Relaxed structures: PbO

In PbO, a fraction x of the O atoms was replaced by S. Every composition used one cell of 8 atoms with 4 of these sites, and the atoms and the lattice relaxed.

Pb4SO3 (Pm), unstable to distortion according to a learned potential, relaxed in r2SCAN+rVV10 (our DFT code):
{"group": "Pm", "cell": {"a": 5.764, "b": 5.114, "c": 5.992, "beta": 90.58}, "sites": [["O", "1a", 0.4146, 0, 0.8617], ["O", "1b", 0.1069, 0.5, 0.8659], ["O", "1b", 0.5788, 0.5, 0.1587], ["Pb", "1a", 0.0586, 0, 0.7257], ["Pb", "1a", 0.4662, 0, 0.2269], ["Pb", "1b", 0.4878, 0.5, 0.7996], ["Pb", "1b", 0.9781, 0.5, 0.2306], ["S", "1a", 0.909, 0, 0.1309]]}

Pb2SO (Pmc21), unstable to distortion according to a learned potential, relaxed in r2SCAN+rVV10 (our DFT code):
{"group": "Pmc2_1", "cell": {"a": 5.39, "b": 5.871, "c": 6.065}, "sites": [["O", "2a", 0, 0.1292, 0.031], ["Pb", "2a", 0, 0.2235, 0.3996], ["Pb", "2b", 0.5, 0.2291, 0.0049], ["S", "2b", 0.5, 0.2501, 0.5645]]}

Pb2SO (Pmc21), unstable to distortion according to a learned potential, relaxed in LDA (CP2K):
{"group": "Pmc2_1", "cell": {"a": 5.339, "b": 5.736, "c": 5.904}, "sites": [["O", "2a", 0, 0.1364, 0.0335], ["Pb", "2a", 0, 0.2236, 0.4055], ["Pb", "2b", 0.5, 0.2318, 0.003], ["S", "2b", 0.5, 0.2579, 0.558]]}
